Relaxed structures: La3AgSiS7

Biaxial strain was applied to La3AgSiS7 in the (0001) plane. Positive strain is tensile. The atoms and the rest of the lattice relaxed, so that the only stress is the imposed one.

La3AgSiS7 (P63), -0.5% biaxial strain in the (0001) plane, relaxed in PBE (VASP):
{"group": "P6_3", "cell": {"a": 10.437, "c": 5.859}, "sites": [["Ag", "2a", 0, 0, 0.0731], ["La", "6c", 0.1223, 0.3594, 0.1173], ["S", "2b", "1/3", "2/3", 0.3433], ["S", "6c", 0.0889, 0.2656, 0.6025], ["S", "6c", 0.1176, 0.5921, 0.8476], ["Si", "2b", "1/3", "2/3", 0.7048]]}

La3AgSiS7 (P63), -1% biaxial strain in the (0001) plane, relaxed in PBE (VASP):
{"group": "P6_3", "cell": {"a": 10.385, "c": 5.885}, "sites": [["Ag", "2a", 0, 0, 0.0666], ["La", "6c", 0.1234, 0.3596, 0.1189], ["S", "2b", "1/3", "2/3", 0.3452], ["S", "6c", 0.0904, 0.2666, 0.6016], ["S", "6c", 0.1166, 0.5909, 0.8481], ["Si", "2b", "1/3", "2/3", 0.7054]]}

La3AgSiS7 (P63), -1.5% biaxial strain in the (0001) plane, relaxed in PBE (VASP):
{"group": "P6_3", "cell": {"a": 10.332, "c": 5.914}, "sites": [["Ag", "2a", 0, 0, 0.0594], ["La", "6c", 0.1248, 0.36, 0.1207], ["S", "2b", "1/3", "2/3", 0.3474], ["S", "6c", 0.092, 0.2676, 0.6005], ["S", "6c", 0.1156, 0.5896, 0.8488], ["Si", "2b", "1/3", "2/3", 0.7063]]}

La3AgSiS7 (P63), -1.5% biaxial strain in the (0001) plane, other dimensions held, relaxed in PBE (VASP):
{"group": "P6_3", "cell": {"a": 10.332, "c": 5.835}, "sites": [["Ag", "2a", 0, 0, 0.0634], ["La", "6c", 0.1239, 0.3599, 0.1197], ["S", "2b", "1/3", "2/3", 0.3427], ["S", "6c", 0.0909, 0.2674, 0.6036], ["S", "6c", 0.1154, 0.59, 0.8473], ["Si", "2b", "1/3", "2/3", 0.705]]}
